Monoclinic TaPt3S2Se6 from first principles

The starting structure is that of PtSe2 (P-3m1), with 1/4 of the Se replaced by S and 1/4 of the Pt replaced by Ta in one ordered arrangement.

Method
PBE+D3(BJ): plane-wave DFT, gave the structure

Computing times, on virtual CPUs of a shared Intel Xeon (Granite Rapids) server
Method | k-points | One run
PBE+D3(BJ) | 4×9×4 | 2.4 min on 2 CPUs
One run is the wall time to compute the 12-atom cell from scratch, at fixed geometry with those k-points, plus any analysis of its bands, orbitals and charges, which differs between methods.

The density of states is a broadened average over interpolated bands, and can be 20% or more from the value at the Fermi level itself. The orbitals' densities at the program's own Fermi level add up to more than the PBE+D3(BJ) density of states. Two such values in three are over 10% too low, and some by half. The formation energy's elemental references include the S8 molecule.

Structure
The crystal is monoclinic (Pm). Its primitive cell in fractional coordinates:
a, b, c = 8.229, 3.613, 8.261 Å; α, β, γ = 90°, 97.86°, 90°
S 0.6888 0.5 0.5287
S 0.0146 0 0.693
Se 0.8071 0.5 0.9581
Se 0.9727 0 0.2884
Se 0.2491 0.5 0.1031
Se 0.2794 0.5 0.4513
Se 0.4259 0 0.7846
Se 0.5543 0 0.2048
Ta 0.0462 0 0.9807
Pt 0.2097 0.5 0.7613
Pt 0.4911 0 0.4934
Pt 0.761 0.5 0.2526

Properties
Formation energy (eV/atom): PBE+D3(BJ) gives −0.472
Volume per atom (Å³): PBE+D3(BJ) gives 20.27
Density of states within 0.4 eV of E_F (states/eV per atom): PBE+D3(BJ) gives 0.26

It has no band gap in PBE+D3(BJ), and the states at the Fermi level are mainly Se p and Pt d. The tight-binding model GFN1-xTB has no result, as it relaxes the parent to another structure.